Relaxed structures: NiFe

Biaxial strain was applied to NiFe in the (001) plane. Positive strain is tensile. The atoms and the rest of the lattice relaxed, so that the only stress is the imposed one.

NiFe (P4/mmm), -1.5% biaxial strain in the (001) plane, spin-polarized, relaxed in PBEsol (GPAW):
{"group": "P4/mmm", "cell": {"a": 2.446, "c": 3.583}, "sites": [["Fe", "1a", 0, 0, 0], ["Ni", "1d", 0.5, 0.5, 0.5]]}

NiFe (P4/mmm), -0.75% biaxial strain in the (001) plane, spin-polarized, relaxed in PBEsol (GPAW):
{"group": "P4/mmm", "cell": {"a": 2.464, "c": 3.556}, "sites": [["Fe", "1a", 0, 0, 0], ["Ni", "1d", 0.5, 0.5, 0.5]]}

NiFe (P4/mmm), +0.75% biaxial strain in the (001) plane, spin-polarized, relaxed in PBEsol (GPAW):
{"group": "P4/mmm", "cell": {"a": 2.502, "c": 3.504}, "sites": [["Fe", "1a", 0, 0, 0], ["Ni", "1d", 0.5, 0.5, 0.5]]}

NiFe (P4/mmm), +1.5% biaxial strain in the (001) plane, spin-polarized, relaxed in PBEsol (GPAW):
{"group": "P4/mmm", "cell": {"a": 2.52, "c": 3.479}, "sites": [["Fe", "1a", 0, 0, 0], ["Ni", "1d", 0.5, 0.5, 0.5]]}

NiFe (P4/mmm), +1.5% biaxial strain in the (001) plane, other dimensions held, spin-polarized, relaxed in PBEsol (GPAW):
{"group": "P4/mmm", "cell": {"a": 2.52, "c": 3.53}, "sites": [["Fe", "1a", 0, 0, 0], ["Ni", "1d", 0.5, 0.5, 0.5]]}
